Relaxed structures: MgCl2

One point defect at a time was put into MgCl2: Mg vacancy; Cu interstitial. The perfect cell has 27 atoms. Its lattice was held, and the atoms relaxed.

A neutral Mg vacancy in MgCl2 (P-3m1), 27-atom cell, spin-polarized, relaxed in rev-vdW-DF2 (VASP):
{"group": "R-3m", "cell": {"a": 10.891, "c": 17.402}, "sites": [["Cl", "18h", 0.1048, 0.5524, 0.5862], ["Cl", "18h", 0.1109, 0.2218, 0.5873], ["Cl", "18h", 0.111, 0.222, 0.2547], ["Mg", "6c", 0, 0, 0.3337], ["Mg", "18f", 0, 0.3315, 0]]}

A neutral Cu interstitial in MgCl2 (P-3m1), 27-atom cell, relaxed in rev-vdW-DF2 (VASP):
{"group": "R-3m", "cell": {"a": 10.891, "c": 17.402}, "sites": [["Cl", "18h", 0.0984, 0.5492, 0.2535], ["Cl", "18h", 0.1101, 0.2201, 0.9196], ["Cl", "18h", 0.1102, 0.2203, 0.2569], ["Cu", "3b", 0, 0, 0.5], ["Mg", "3a", 0, 0, 0], ["Mg", "6c", 0, 0, 0.3361], ["Mg", "18f", 0, 0.3302, 0]]}
